Relaxed structures: SnO2

In SnO2, a fraction x of the Sn atoms was replaced by V. Every composition used one cell of 9 atoms with 3 of these sites, and the atoms and the lattice relaxed.

SnO2 (C2/m), relaxed in GAM (VASP):
{"group": "C2/m", "cell": {"a": 15.166, "b": 3.248, "c": 4.924, "beta": 92.48}, "sites": [["O", "4i", 0.0626, 0.5, 0.8187], ["O", "4i", 0.0963, 0, 0.3166], ["O", "4i", 0.2254, 0, 0.7045], ["Sn", "2a", 0, 0, 0], ["Sn", "4i", 0.1573, 0.5, 0.5238]]}

VSn2O6 (C2/m), spin-polarized, relaxed in PBEsol (our DFT code):
{"group": "C2/m", "cell": {"a": 14.536, "b": 3.131, "c": 4.686, "beta": 94.64}, "sites": [["O", "4i", 0.0596, 0.5, 0.8369], ["O", "4i", 0.0893, 0, 0.3131], ["O", "4i", 0.2316, 0, 0.7235], ["Sn", "4i", 0.1556, 0.5, 0.5412], ["V", "2a", 0, 0, 0]]}

VSn2O6 (C2/m), spin-polarized, relaxed in GAM (VASP):
{"group": "C2/m", "cell": {"a": 14.794, "b": 3.183, "c": 4.762, "beta": 94.4}, "sites": [["O", "4i", 0.0593, 0.5, 0.8325], ["O", "4i", 0.0903, 0, 0.3095], ["O", "4i", 0.2295, 0, 0.7161], ["Sn", "4i", 0.1552, 0.5, 0.5381], ["V", "2a", 0, 0, 0]]}

VSn2O6 (C2/m), spin-polarized, relaxed in HSE06 (our DFT code):
{"group": "C2/m", "cell": {"a": 14.491, "b": 3.12, "c": 4.683, "beta": 94.44}, "sites": [["O", "4i", 0.0596, 0.5, 0.8328], ["O", "4i", 0.09, 0, 0.3096], ["O", "4i", 0.23, 0, 0.7166], ["Sn", "4i", 0.1552, 0.5, 0.5378], ["V", "2a", 0, 0, 0]]}

VSn2O6 (C2/m), spin-polarized, relaxed in HISS (our DFT code):
{"group": "C2/m", "cell": {"a": 14.412, "b": 3.104, "c": 4.649, "beta": 94.55}, "sites": [["O", "4i", 0.0598, 0.5, 0.8318], ["O", "4i", 0.0902, 0, 0.3103], ["O", "4i", 0.2301, 0, 0.7146], ["Sn", "4i", 0.1553, 0.5, 0.538], ["V", "2a", 0, 0, 0]]}

V2SnO6 (Cm), spin-polarized, relaxed in PBEsol (our DFT code):
{"group": "Cm", "cell": {"a": 14.41, "b": 2.964, "c": 4.702, "beta": 93.99}, "sites": [["O", "2a", 0.0653, 0.5, 0.8075], ["O", "2a", 0.0972, 0, 0.3092], ["O", "2a", 0.2179, 0, 0.7071], ["O", "2a", 0.2635, 0.5, 0.2899], ["O", "2a", 0.4093, 0.5, 0.6956], ["O", "2a", 0.4428, 0, 0.1664], ["Sn", "2a", 0.3439, 0, 0.4663], ["V", "2a", 0.0069, 0, 0.0111], ["V", "2a", 0.1533, 0.5, 0.5468]]}

V2SnO6 (Cm), spin-polarized, relaxed in HSE06 (our DFT code):
{"group": "Cm", "cell": {"a": 14.115, "b": 3.047, "c": 4.653, "beta": 94.03}, "sites": [["O", "2a", 0.067, 0.5, 0.8089], ["O", "2a", 0.0953, 0, 0.3017], ["O", "2a", 0.2198, 0, 0.7058], ["O", "2a", 0.2639, 0.5, 0.2956], ["O", "2a", 0.4113, 0.5, 0.6913], ["O", "2a", 0.4414, 0, 0.1649], ["Sn", "2a", 0.3429, 0, 0.4698], ["V", "2a", 0.0056, 0, 0.0144], ["V", "2a", 0.1528, 0.5, 0.5477]]}

VO2 (C2/m), spin-polarized, relaxed in GAM (VASP):
{"group": "C2/m", "cell": {"a": 14.204, "b": 2.878, "c": 4.777, "beta": 95.84}, "sites": [["O", "4i", 0.0682, 0.5, 0.8226], ["O", "4i", 0.0947, 0, 0.3273], ["O", "4i", 0.2297, 0, 0.7051], ["V", "2a", 0, 0, 0], ["V", "4i", 0.1546, 0.5, 0.5621]]}
